Crystal record: RuRh3Co2 (P3m1)

RuRh3Co2 was built from RuNi3Cu2 (P3m1; itself made from Ni by substitution) by replacing Cu by Co, then replacing Ni by Rh.

How was it computed?
VASP relaxed the cell in r2SCAN, with PBE PAW potentials (Co, Ru_pv, Rh_pv), a 450 eV cutoff, Gaussian smearing of 0.1 eV. That geometry also served for mTASK (VASP). A copy was also relaxed with PBEsol (VASP) and the machine-learned potential PET-OMat-S.

Computing times, on virtual CPUs of a shared AMD EPYC server
Method | k-points | One run
r2SCAN (VASP) | 18×18×3 | not given
PBEsol (VASP) | 18×18×3 | not given
mTASK (VASP) | 18×18×3 | not given
rSCAN (Quantum ESPRESSO) | 18×18×3 | 31 min on 16 CPUs
PET-OMat-S | n/a | under 1 s on 1 CPU
PBEsol+DMFT (w2dynamics) | 20×20×4 | not given
One run is the wall time to compute the 6-atom cell from scratch, at fixed geometry with those k-points, plus any analysis of its bands, orbitals and charges, which differs between methods. DMFT's k-points and times are for primitive cells, which can have fewer atoms, and one run covers its bands and all the iterations of its loop.

r2SCAN tends to overstate a metal's moments. Optical values are for the mean permittivity over polarisations, from direct transitions, broadened by 0.1 eV or more, and lack excitons, local fields and phonons. They have a k-mesh of their own (30×30×6), which can leave them a few per cent off. Free electrons have Gaussian fillings of 0.2 eV here, and an assumed damping of 0.1 eV. In tests on known metals, the reflectance of orange or red light was typically 5 points off, but up to 30 in coloured ones such as copper and gold. In tests on known crystals, the index and extinction at 193 nm were typically 0.1 off, and at times 0.6. mTASK is a more strongly nonlocal form of the meta-GGA TASK, made for the gaps of low-dimensional materials. The spins were started parallel, and another order may lie lower.

Where are the atoms?
The crystal is trigonal (P3m1). Its primitive cell in POSCAR format:
RuRh3Co2
1.0
2.6517 0 0
-1.3258 2.2964 0
0 0 12.7868
Rh Co Ru
3 2 1
Direct
0 0 0.9974
0.3333 0.6667 0.1726
0.6667 0.3333 0.8218
0 0 0.5061
0.3333 0.6667 0.6593
0.6667 0.3333 0.3427

What does the calculation predict?
Property | r2SCAN | PBEsol | PET-OMat-S | mTASK
Formation energy (eV/atom) | 0.075 | 0.090 | 0.087 | n/a
Spin moment per atom (μB) | 0.76 | 0.53 | n/a | 0.82
Volume per atom (Å³) | 12.98 | 12.59 | 13.13 | n/a
Reflectance at 589 nm (%) | 76.8 | 78.2 | n/a | n/a
Refractive index at 589 nm | 2.54 | 2.44 | n/a | n/a
Extinction coefficient at 193 nm | 2.06 | 2.10 | n/a | n/a

It has no band gap in r2SCAN, and the states at the Fermi level are mainly Rh d and Co d. Dynamical mean-field theory (PBEsol+DMFT in w2dynamics; U = 7.3 eV and J = 0.88 eV on Co d; U = 4.5 eV and J = 0.67 eV on Rh d; U = 4.7 eV and J = 0.62 eV on Ru d) describes the paramagnet at 600 K. Such results depend on U and J. The paramagnet is a metal whose quasiparticles are damped, so its mass enhancement is rough. It has a mass enhancement of 1.9 and unscreened d moments of up to 1.0 μB.

What is known of its stability?
At 0 K, PET-OMat-S finds no imaginary vibration at the zone centre. In r2SCAN it is unstable against its elements.